Relaxed structures: Cs2UO4

A uniaxial stress strained Cs2UO4 along [100]. Positive strain is tensile. Indices refer to the conventional cell of the ordered crystal (Cmmm). The atoms and the rest of the lattice relaxed, so that the only stress is the imposed one.

Cs2UO4 (Cmmm), relaxed in HSE06 (our DFT code):
{"group": "Cmmm", "cell": {"a": 9.308, "b": 11.314, "c": 3.573}, "sites": [["Cs", "4f", 0.25, 0.25, 0.5], ["O", "4h", 0.1406, 0, 0.5], ["O", "4i", 0, 0.1665, 0], ["U", "2a", 0, 0, 0]]}

Cs2UO4 (Cmmm), relaxed in PBEsol+U (our DFT code):
{"group": "Cmmm", "cell": {"a": 9.127, "b": 11.276, "c": 3.567}, "sites": [["Cs", "4f", 0.25, 0.25, 0.5], ["O", "4h", 0.1444, 0, 0.5], ["O", "4i", 0, 0.1695, 0], ["U", "2a", 0, 0, 0]]}

Cs2UO4 (Cmmm), relaxed in SG4 (VASP):
{"group": "Cmmm", "cell": {"a": 9.095, "b": 11.388, "c": 3.562}, "sites": [["Cs", "4f", 0.25, 0.25, 0.5], ["O", "4h", 0.1421, 0, 0.5], ["O", "4i", 0, 0.1692, 0], ["U", "2a", 0, 0, 0]]}

Cs2UO4 (Cmmm), +1% uniaxial strain along [100], relaxed in HSE06 (our DFT code):
{"group": "Cmmm", "cell": {"a": 9.401, "b": 11.25, "c": 3.573}, "sites": [["Cs", "4f", 0.25, 0.25, 0.5], ["O", "4h", 0.1393, 0, 0.5], ["O", "4i", 0, 0.1674, 0], ["U", "2a", 0, 0, 0]]}

Cs2UO4 (Cmmm), +1% uniaxial strain along [100], relaxed in PBEsol (VASP):
{"group": "Cmmm", "cell": {"a": 9.139, "b": 11.308, "c": 3.559}, "sites": [["Cs", "4f", 0.25, 0.25, 0.5], ["O", "4h", 0.1415, 0, 0.5], ["O", "4i", 0, 0.1704, 0], ["U", "2a", 0, 0, 0]]}

Cs2UO4 (Cmmm), +1% uniaxial strain along [100], relaxed in r2SCAN (our DFT code):
{"group": "Cmmm", "cell": {"a": 9.268, "b": 11.398, "c": 3.587}, "sites": [["Cs", "4f", 0.25, 0.25, 0.5], ["O", "4h", 0.1411, 0, 0.5], ["O", "4i", 0, 0.1679, 0], ["U", "2a", 0, 0, 0]]}

Cs2UO4 (Cmmm), +1% uniaxial strain along [100], relaxed in PBEsol+U (our DFT code):
{"group": "Cmmm", "cell": {"a": 9.217, "b": 11.216, "c": 3.566}, "sites": [["Cs", "4f", 0.25, 0.25, 0.5], ["O", "4h", 0.1431, 0, 0.5], ["O", "4i", 0, 0.1704, 0], ["U", "2a", 0, 0, 0]]}

Cs2UO4 (Cmmm), +1% uniaxial strain along [100], relaxed in SG4 (VASP):
{"group": "Cmmm", "cell": {"a": 9.185, "b": 11.323, "c": 3.561}, "sites": [["Cs", "4f", 0.25, 0.25, 0.5], ["O", "4h", 0.1409, 0, 0.5], ["O", "4i", 0, 0.1701, 0], ["U", "2a", 0, 0, 0]]}

Cs2UO4 (Cmmm), +2% uniaxial strain along [100], relaxed in HSE06 (our DFT code):
{"group": "Cmmm", "cell": {"a": 9.494, "b": 11.186, "c": 3.573}, "sites": [["Cs", "4f", 0.25, 0.25, 0.5], ["O", "4h", 0.1381, 0, 0.5], ["O", "4i", 0, 0.1682, 0], ["U", "2a", 0, 0, 0]]}

Cs2UO4 (Cmmm), +2% uniaxial strain along [100], relaxed in PBEsol (VASP):
{"group": "Cmmm", "cell": {"a": 9.229, "b": 11.245, "c": 3.558}, "sites": [["Cs", "4f", 0.25, 0.25, 0.5], ["O", "4h", 0.1403, 0, 0.5], ["O", "4i", 0, 0.1713, 0], ["U", "2a", 0, 0, 0]]}

Cs2UO4 (Cmmm), +2% uniaxial strain along [100], relaxed in r2SCAN (our DFT code):
{"group": "Cmmm", "cell": {"a": 9.36, "b": 11.333, "c": 3.586}, "sites": [["Cs", "4f", 0.25, 0.25, 0.5], ["O", "4h", 0.1399, 0, 0.5], ["O", "4i", 0, 0.1688, 0], ["U", "2a", 0, 0, 0]]}

Cs2UO4 (Cmmm), +2% uniaxial strain along [100], relaxed in PBEsol+U (our DFT code):
{"group": "Cmmm", "cell": {"a": 9.308, "b": 11.153, "c": 3.566}, "sites": [["Cs", "4f", 0.25, 0.25, 0.5], ["O", "4h", 0.1419, 0, 0.5], ["O", "4i", 0, 0.1712, 0], ["U", "2a", 0, 0, 0]]}

Cs2UO4 (Cmmm), +2% uniaxial strain along [100], relaxed in SG4 (VASP):
{"group": "Cmmm", "cell": {"a": 9.276, "b": 11.26, "c": 3.56}, "sites": [["Cs", "4f", 0.25, 0.25, 0.5], ["O", "4h", 0.1396, 0, 0.5], ["O", "4i", 0, 0.171, 0], ["U", "2a", 0, 0, 0]]}

Cs2UO4 (Cmmm), +3% uniaxial strain along [100], relaxed in HSE06 (our DFT code):
{"group": "Cmmm", "cell": {"a": 9.587, "b": 11.123, "c": 3.572}, "sites": [["Cs", "4f", 0.25, 0.25, 0.5], ["O", "4h", 0.1369, 0, 0.5], ["O", "4i", 0, 0.1691, 0], ["U", "2a", 0, 0, 0]]}

Cs2UO4 (Cmmm), +3% uniaxial strain along [100], relaxed in PBEsol (VASP):
{"group": "Cmmm", "cell": {"a": 9.32, "b": 11.182, "c": 3.557}, "sites": [["Cs", "4f", 0.25, 0.25, 0.5], ["O", "4h", 0.139, 0, 0.5], ["O", "4i", 0, 0.1723, 0], ["U", "2a", 0, 0, 0]]}

Cs2UO4 (Cmmm), +3% uniaxial strain along [100], relaxed in r2SCAN (our DFT code):
{"group": "Cmmm", "cell": {"a": 9.452, "b": 11.27, "c": 3.586}, "sites": [["Cs", "4f", 0.25, 0.25, 0.5], ["O", "4h", 0.1386, 0, 0.5], ["O", "4i", 0, 0.1697, 0], ["U", "2a", 0, 0, 0]]}

Cs2UO4 (Cmmm), +3% uniaxial strain along [100], relaxed in PBEsol+U (our DFT code):
{"group": "Cmmm", "cell": {"a": 9.4, "b": 11.091, "c": 3.565}, "sites": [["Cs", "4f", 0.25, 0.25, 0.5], ["O", "4h", 0.1407, 0, 0.5], ["O", "4i", 0, 0.1721, 0], ["U", "2a", 0, 0, 0]]}

Cs2UO4 (Cmmm), +3% uniaxial strain along [100], relaxed in SG4 (VASP):
{"group": "Cmmm", "cell": {"a": 9.367, "b": 11.196, "c": 3.56}, "sites": [["Cs", "4f", 0.25, 0.25, 0.5], ["O", "4h", 0.1383, 0, 0.5], ["O", "4i", 0, 0.1719, 0], ["U", "2a", 0, 0, 0]]}

Cs2UO4 (Cmmm), +3% uniaxial strain along [100], other dimensions held, relaxed in HSE06 (our DFT code):
{"group": "Cmmm", "cell": {"a": 9.587, "b": 11.315, "c": 3.573}, "sites": [["Cs", "4f", 0.25, 0.25, 0.5], ["O", "4h", 0.137, 0, 0.5], ["O", "4i", 0, 0.1665, 0], ["U", "2a", 0, 0, 0]]}

Cs2UO4 (Cmmm), +3% uniaxial strain along [100], other dimensions held, relaxed in PBEsol (VASP):
{"group": "Cmmm", "cell": {"a": 9.32, "b": 11.371, "c": 3.559}, "sites": [["Cs", "4f", 0.25, 0.25, 0.5], ["O", "4h", 0.1391, 0, 0.5], ["O", "4i", 0, 0.1697, 0], ["U", "2a", 0, 0, 0]]}

Cs2UO4 (Cmmm), +3% uniaxial strain along [100], other dimensions held, relaxed in r2SCAN (our DFT code):
{"group": "Cmmm", "cell": {"a": 9.452, "b": 11.467, "c": 3.588}, "sites": [["Cs", "4f", 0.25, 0.25, 0.5], ["O", "4h", 0.1387, 0, 0.5], ["O", "4i", 0, 0.1671, 0], ["U", "2a", 0, 0, 0]]}

Cs2UO4 (Cmmm), +3% uniaxial strain along [100], other dimensions held, relaxed in PBEsol+U (our DFT code):
{"group": "Cmmm", "cell": {"a": 9.4, "b": 11.277, "c": 3.567}, "sites": [["Cs", "4f", 0.25, 0.25, 0.5], ["O", "4h", 0.1407, 0, 0.5], ["O", "4i", 0, 0.1696, 0], ["U", "2a", 0, 0, 0]]}

Cs2UO4 (Cmmm), +3% uniaxial strain along [100], other dimensions held, relaxed in SG4 (VASP):
{"group": "Cmmm", "cell": {"a": 9.367, "b": 11.387, "c": 3.562}, "sites": [["Cs", "4f", 0.25, 0.25, 0.5], ["O", "4h", 0.1385, 0, 0.5], ["O", "4i", 0, 0.1693, 0], ["U", "2a", 0, 0, 0]]}
